Relaxed structures: Sb2Te3

Biaxial strain was applied to a sheet of Sb2Te3 in its plane. Positive strain is tensile. Only the atoms relaxed in the strained cells.

A sheet of Sb2Te3, relaxed in PBE (our DFT code):
5
Lattice="4.3141 0 0 -2.1571 3.7362 0 0 0 20.3486" pbc="T T F"
Te 0 2.491 6.471
Sb 2.157 1.245 8.175
Te 0 0 10.174
Sb 0 2.491 12.173
Te 2.157 1.245 13.877

A sheet of Sb2Te3, relaxed in PBE+D4 (VASP):
5
Lattice="4.2322 0 0 -2.1161 3.6652 0 0 0 20.3486" pbc="T T F"
Te 0 2.443 6.475
Sb 2.116 1.222 8.199
Te 0 0 10.174
Sb 0 2.443 12.15
Te 2.116 1.222 13.873

A sheet of Sb2Te3, relaxed in LDA (SIESTA):
5
Lattice="4.2402 0 0 -2.1201 3.6721 0 0 0 20.3486" pbc="T T F"
Te 0 2.448 6.486
Sb 2.12 1.224 8.199
Te 0 0 10.174
Sb 0 2.448 12.15
Te 2.12 1.224 13.863

A sheet of Sb2Te3, -2% biaxial strain in its plane, relaxed in PBE (our DFT code):
5
Lattice="4.2244 0 0 -2.1122 3.6584 0 0 0 20.3486" pbc="T T F"
Te 0 2.439 6.397
Sb 2.112 1.219 8.138
Te 0 0 10.174
Sb 0 2.439 12.211
Te 2.112 1.219 13.952

A sheet of Sb2Te3, -2% biaxial strain in its plane, relaxed in PBE+D4 (VASP):
5
Lattice="4.1472 0 0 -2.0736 3.5916 0 0 0 20.3486" pbc="T T F"
Te 0 2.394 6.402
Sb 2.074 1.197 8.161
Te 0 0 10.174
Sb 0 2.394 12.187
Te 2.074 1.197 13.947

A sheet of Sb2Te3, -2% biaxial strain in its plane, relaxed in r2SCAN (our DFT code):
5
Lattice="4.2051 0 0 -2.1025 3.6417 0 0 0 20.3486" pbc="T T F"
Te 0 2.428 6.418
Sb 2.103 1.214 8.146
Te 0 0 10.174
Sb 0 2.428 12.203
Te 2.103 1.214 13.931

A sheet of Sb2Te3, -1% biaxial strain in its plane, relaxed in PBE (our DFT code):
5
Lattice="4.2675 0 0 -2.1338 3.6958 0 0 0 20.3486" pbc="T T F"
Te 0 2.464 6.433
Sb 2.134 1.232 8.156
Te 0 0 10.174
Sb 0 2.464 12.193
Te 2.134 1.232 13.916

A sheet of Sb2Te3, -1% biaxial strain in its plane, relaxed in PBE+D4 (VASP):
5
Lattice="4.1895 0 0 -2.0948 3.6282 0 0 0 20.3486" pbc="T T F"
Te 0 2.419 6.439
Sb 2.095 1.209 8.18
Te 0 0 10.174
Sb 0 2.419 12.169
Te 2.095 1.209 13.91

A sheet of Sb2Te3, -1% biaxial strain in its plane, relaxed in r2SCAN (our DFT code):
5
Lattice="4.248 0 0 -2.124 3.6789 0 0 0 20.3486" pbc="T T F"
Te 0 2.453 6.453
Sb 2.124 1.226 8.163
Te 0 0 10.174
Sb 0 2.453 12.185
Te 2.124 1.226 13.896

A sheet of Sb2Te3, +1% biaxial strain in its plane, relaxed in PBE (our DFT code):
5
Lattice="4.3537 0 0 -2.1769 3.7704 0 0 0 20.3486" pbc="T T F"
Te 0 2.514 6.504
Sb 2.177 1.257 8.191
Te 0 0 10.174
Sb 0 2.514 12.157
Te 2.177 1.257 13.845

A sheet of Sb2Te3, +1% biaxial strain in its plane, relaxed in PBE+D4 (VASP):
5
Lattice="4.2742 0 0 -2.1371 3.7015 0 0 0 20.3486" pbc="T T F"
Te 0 2.468 6.511
Sb 2.137 1.234 8.218
Te 0 0 10.174
Sb 0 2.468 12.131
Te 2.137 1.234 13.837

A sheet of Sb2Te3, +1% biaxial strain in its plane, relaxed in r2SCAN (our DFT code):
5
Lattice="4.3338 0 0 -2.1669 3.7532 0 0 0 20.3486" pbc="T T F"
Te 0 2.502 6.522
Sb 2.167 1.251 8.198
Te 0 0 10.174
Sb 0 2.502 12.151
Te 2.167 1.251 13.826

A sheet of Sb2Te3, +2% biaxial strain in its plane, relaxed in PBE (our DFT code):
5
Lattice="4.3968 0 0 -2.1984 3.8078 0 0 0 20.3486" pbc="T T F"
Te 0 2.539 6.539
Sb 2.198 1.269 8.209
Te 0 0 10.174
Sb 0 2.539 12.14
Te 2.198 1.269 13.809

A sheet of Sb2Te3, +2% biaxial strain in its plane, relaxed in PBE+D4 (VASP):
5
Lattice="4.3165 0 0 -2.1582 3.7382 0 0 0 20.3486" pbc="T T F"
Te 0 2.492 6.548
Sb 2.158 1.246 8.236
Te 0 0 10.174
Sb 0 2.492 12.112
Te 2.158 1.246 13.801

A sheet of Sb2Te3, +2% biaxial strain in its plane, relaxed in r2SCAN (our DFT code):
5
Lattice="4.3767 0 0 -2.1884 3.7903 0 0 0 20.3486" pbc="T T F"
Te 0 2.527 6.557
Sb 2.188 1.263 8.215
Te 0 0 10.174
Sb 0 2.527 12.134
Te 2.188 1.263 13.792

A sheet of Sb2Te3, +2% biaxial strain in its plane, relaxed in LDA (SIESTA):
5
Lattice="4.325 0 0 -2.1625 3.7456 0 0 0 20.3486" pbc="T T F"
Te 0 2.497 6.558
Sb 2.163 1.249 8.235
Te 0 0 10.174
Sb 0 2.497 12.114
Te 2.163 1.249 13.79
